Computed properties of CaPbC2O6 (R-3)

CaPbC2O6 was modelled from CaCdC2O6 (R-3; itself made from CaCO3 by substitution) by replacing Cd by Pb.

We optimised the atoms and lattice with plane-wave PBEsol in VASP, keeping the symmetry. We then ran G0W0@PBE (VASP) on the result. For comparison we relaxed it with the machine-learned potential MACE-MPA-0.

Computing times, on virtual CPUs of a shared server
Method | k-points | One run
PBEsol (VASP) | 6×6×6 | not given
r2SCAN (VASP) | 6×6×6 | not given
PBE0@PBE (GPAW) | 4×4×4 | 9.7 min on 4 CPUs
G0W0@PBE (VASP) | 3×3×3 | not given
MACE-MPA-0 | n/a | under 1 s on 1 CPU
One run is the wall time to compute the 10-atom cell from scratch, at fixed geometry with those k-points, plus any analysis of its bands, orbitals and charges, which differs between methods.

The G0W0@PBE k-mesh misses a band edge, which was reached by a step of 0.32 eV along the PBEsol bands. Spin-orbit coupling is left out of the properties listed below, though the crystal holds Pb. The formation energy's elemental references include diamond-cubic C.

The crystal is trigonal (R-3). Its primitive cell in POSCAR format:
CaPbC2O6
1.0
-2.5733 0 4.4571
2.5733 0 4.4571
0 5.8097 -2.9714
C O Ca Pb
2 6 1 1
Direct
0.253 0.253 0.7591
0.747 0.747 0.2409
0.5198 0.2181 0.7581
0.0201 0.5198 0.7581
0.7819 0.9799 0.2419
0.4802 0.7819 0.2419
0.9799 0.4802 0.2419
0.2181 0.0201 0.7581
0 0 0
0.5 0.5 0.5

At 0 K, PBEsol finds no imaginary vibration at the zone centre, though local-orbital LDA+U in the program SIESTA finds it unstable, with imaginary vibration at the zone centre (down to 40i cm⁻¹).

Property | Method and value
Band gap (eV) | PBEsol gives 4.02, G0W0@PBE gives 6.05
Formation energy (eV/atom) | PBEsol gives −1.905
Volume per atom (Å³) | PBEsol gives 13.33, MACE-MPA-0 gives 13.97
Bulk modulus (GPa) | PBEsol gives 75, MACE-MPA-0 gives 65

In PBEsol the gap is indirect; the valence edge is mainly O p; the conduction edge is mainly Pb p and C p.